Crystal record: In3Al2As4Bi (R3m)

This crystal was derived from In3Al2As4Sb (R3m; itself made from InAs by substitution) by replacing Sb by Bi.

The geometry is from PBE (VASP, 450 eV cutoff) under symmetry constraints. Values from the machine-learned potential MACE-MPA-0 follow a separate relaxation.

Computing times, on virtual CPUs of a shared server
Method | k-points | One run
PBE (VASP) | 9×9×9 | 2.8 min on 6 CPUs
rSCAN (VASP) | 9×9×9 | 9.3 min on 8 CPUs
MACE-MPA-0 | n/a | under 1 s on 1 CPU
One run is the wall time to compute the 10-atom cell from scratch, at fixed geometry with those k-points, plus any analysis of its bands, orbitals and charges, which differs between methods.

The density of states is a broadened average over interpolated bands, and can be 20% or more from the value at the Fermi level itself.

The crystal is trigonal (R3m). Its primitive cell in JSON:
{"lattice_angstrom": [[-4.315, 0.0, 0.0], [2.1575, -3.7369, 0.0], [2.1575, 1.2456, 17.9305]], "species": ["Al", "Al", "As", "As", "As", "As", "In", "In", "In", "Bi"], "fractional": [[0.5091, 0.2545, 0.7636], [0.8959, 0.4479, 0.3438], [0.0031, 0.0016, 0.0047], [0.2013, 0.6007, 0.802], [0.5888, 0.7944, 0.3832], [0.8038, 0.4019, 0.2057], [0.3019, 0.651, 0.9529], [0.688, 0.844, 0.532], [0.1025, 0.0512, 0.1537], [0.4056, 0.2028, 0.6084]]}

At 0 K, MACE-MPA-0 finds a vibration that is very soft or unstable.

Formation energy (eV/atom): PBE gives −0.198, MACE-MPA-0 gives −0.192
Volume per atom (Å³): PBE gives 28.91, MACE-MPA-0 gives 28.62
Bulk modulus (GPa): MACE-MPA-0 gives 48
Density of states at E_F (states/eV per atom): PBE gives 0.10

It has no band gap in PBE.